Relaxed structures: WReS4

In WReS4, every Re atom was replaced by Nb, Mo or Ta. Each began in the structure of WReS4, and the atoms and the lattice relaxed within its symmetry.

WNbS4 (P-6m2), held on the lattice of WReS4, relaxed in rev-vdW-DF2 (VASP):
{"group": "P-6m2", "cell": {"a": 3.181, "c": 12.207}, "sites": [["Nb", "1d", "1/3", "2/3", 0.5], ["S", "2g", 0, 0, 0.3677], ["S", "2h", "1/3", "2/3", 0.1286], ["W", "1a", 0, 0, 0]]}
